Relaxed structures: CH4N2S

Hydrostatic pressure was applied to CH4N2S. The atoms and the lattice relaxed at each pressure.

CH4N2S (Pnma), relaxed in r2SCAN+D4 (our DFT code):
{"group": "Pnma", "cell": {"a": 7.429, "b": 8.455, "c": 5.381}, "sites": [["C", "4c", 0.0967, 0.25, 0.8343], ["H", "8d", 0.0916, 0.01, 0.7887], ["H", "8d", 0.1823, 0.1179, 0.5419], ["N", "8d", 0.1351, 0.115, 0.7182], ["S", "4c", 0.0048, 0.25, 0.1255]]}

CH4N2S (Pnma), relaxed in LDA (SIESTA):
{"group": "Pnma", "cell": {"a": 6.917, "b": 8.243, "c": 5.208}, "sites": [["C", "4c", 0.0985, 0.25, 0.8388], ["H", "8d", 0.0898, 0.5027, 0.787], ["H", "8d", 0.2002, 0.1174, 0.5343], ["N", "8d", 0.1408, 0.1104, 0.7188], ["S", "4c", 0.0038, 0.75, 0.8587]]}

CH4N2S (Pnma), at 1.5 GPa, relaxed in r2SCAN+D3(BJ) (our DFT code):
{"group": "Pnma", "cell": {"a": 7.02, "b": 8.194, "c": 5.295}, "sites": [["C", "4c", 0.1073, 0.25, 0.8259], ["H", "8d", 0.0936, 0.0034, 0.7799], ["H", "8d", 0.18, 0.1133, 0.5215], ["N", "8d", 0.1421, 0.1104, 0.706], ["S", "4c", 0.0241, 0.25, 0.1288]]}

CH4N2S (Pnma), at 1.5 GPa, relaxed in rVV10 (our DFT code):
{"group": "Pnma", "cell": {"a": 7.072, "b": 8.26, "c": 5.292}, "sites": [["C", "4c", 0.108, 0.25, 0.8297], ["H", "8d", 0.0936, 0.0031, 0.7816], ["H", "8d", 0.1804, 0.1134, 0.5222], ["N", "8d", 0.1439, 0.1104, 0.7091], ["S", "4c", 0.0225, 0.25, 0.1344]]}

CH4N2S (Pnma), at 1.5 GPa, relaxed in r2SCAN+D4 (our DFT code):
{"group": "Pnma", "cell": {"a": 7.051, "b": 8.205, "c": 5.301}, "sites": [["C", "4c", 0.1064, 0.25, 0.8258], ["H", "8d", 0.0934, 0.0036, 0.78], ["H", "8d", 0.1796, 0.1134, 0.5221], ["N", "8d", 0.1413, 0.1106, 0.7061], ["S", "4c", 0.0234, 0.25, 0.1281]]}

CH4N2S (Pnma), at 1.5 GPa, relaxed in HSE06+D3 (VASP):
{"group": "Pnma", "cell": {"a": 7.079, "b": 8.248, "c": 5.32}, "sites": [["C", "4c", 0.1022, 0.25, 0.8303], ["H", "8d", 0.0926, 0.0046, 0.7843], ["H", "8d", 0.1804, 0.1146, 0.5301], ["N", "8d", 0.1373, 0.1119, 0.7111], ["S", "4c", 0.017, 0.25, 0.1287]]}

CH4N2S (Pnma), at 3 GPa, relaxed in r2SCAN+D3(BJ) (our DFT code):
{"group": "Pnma", "cell": {"a": 6.781, "b": 8.034, "c": 5.265}, "sites": [["C", "4c", 0.1113, 0.25, 0.8177], ["H", "8d", 0.0934, 0.501, 0.7736], ["H", "8d", 0.1777, 0.1098, 0.5093], ["N", "8d", 0.1434, 0.1075, 0.6963], ["S", "4c", 0.0345, 0.25, 0.1259]]}

CH4N2S (Pnma), at 3 GPa, relaxed in rVV10 (our DFT code):
{"group": "Pnma", "cell": {"a": 6.838, "b": 8.115, "c": 5.263}, "sites": [["C", "4c", 0.1122, 0.25, 0.8232], ["H", "8d", 0.0934, 0.5007, 0.7765], ["H", "8d", 0.1784, 0.1104, 0.5116], ["N", "8d", 0.1458, 0.1078, 0.7011], ["S", "4c", 0.032, 0.25, 0.1327]]}

CH4N2S (Pnma), at 3 GPa, relaxed in r2SCAN+D4 (our DFT code):
{"group": "Pnma", "cell": {"a": 6.799, "b": 8.048, "c": 5.27}, "sites": [["C", "4c", 0.1103, 0.25, 0.8179], ["H", "8d", 0.0931, 0.5007, 0.7739], ["H", "8d", 0.1773, 0.1101, 0.51], ["N", "8d", 0.1424, 0.1078, 0.6966], ["S", "4c", 0.0335, 0.25, 0.1256]]}

CH4N2S (Pnma), at 3 GPa, relaxed in HSE06+D3 (VASP):
{"group": "Pnma", "cell": {"a": 6.862, "b": 8.097, "c": 5.251}, "sites": [["C", "4c", 0.1083, 0.25, 0.8253], ["H", "8d", 0.0936, 0.0009, 0.7788], ["H", "8d", 0.1798, 0.112, 0.5181], ["N", "8d", 0.1416, 0.1093, 0.7039], ["S", "4c", 0.0273, 0.25, 0.1303]]}

CH4N2S (Pnma), at 4.5 GPa, relaxed in r2SCAN+D3(BJ) (our DFT code):
{"group": "Pnma", "cell": {"a": 6.602, "b": 7.916, "c": 5.243}, "sites": [["C", "4c", 0.1135, 0.25, 0.8113], ["H", "8d", 0.0927, 0.5043, 0.7688], ["H", "8d", 0.1757, 0.1071, 0.5004], ["N", "8d", 0.1435, 0.1053, 0.689], ["S", "4c", 0.0417, 0.25, 0.1229]]}

CH4N2S (Pnma), at 4.5 GPa, relaxed in rVV10 (our DFT code):
{"group": "Pnma", "cell": {"a": 6.647, "b": 8.012, "c": 5.247}, "sites": [["C", "4c", 0.1144, 0.25, 0.8177], ["H", "8d", 0.0927, 0.5035, 0.7726], ["H", "8d", 0.1765, 0.1081, 0.5039], ["N", "8d", 0.1459, 0.1059, 0.6947], ["S", "4c", 0.0388, 0.25, 0.1303]]}

CH4N2S (Pnma), at 4.5 GPa, relaxed in r2SCAN+D4 (our DFT code):
{"group": "Pnma", "cell": {"a": 6.617, "b": 7.932, "c": 5.246}, "sites": [["C", "4c", 0.1128, 0.25, 0.8121], ["H", "8d", 0.0926, 0.5039, 0.7696], ["H", "8d", 0.1756, 0.1075, 0.5015], ["N", "8d", 0.1429, 0.1057, 0.6899], ["S", "4c", 0.0406, 0.25, 0.1232]]}

CH4N2S (Pnma), at 4.5 GPa, relaxed in HSE06+D3 (VASP):
{"group": "Pnma", "cell": {"a": 6.693, "b": 7.976, "c": 5.215}, "sites": [["C", "4c", 0.1121, 0.25, 0.82], ["H", "8d", 0.0937, 0.5024, 0.7746], ["H", "8d", 0.1791, 0.1095, 0.5091], ["N", "8d", 0.1438, 0.1071, 0.6974], ["S", "4c", 0.0347, 0.25, 0.129]]}

CH4N2S (Pnma), at 4.5 GPa, relaxed in LDA (SIESTA):
{"group": "Pnma", "cell": {"a": 6.422, "b": 7.795, "c": 5.075}, "sites": [["C", "4c", 0.1203, 0.25, 0.8213], ["H", "8d", 0.0883, 0.5129, 0.7729], ["H", "8d", 0.1855, 0.1067, 0.4936], ["N", "8d", 0.1545, 0.1013, 0.6959], ["S", "4c", 0.037, 0.25, 0.1423]]}
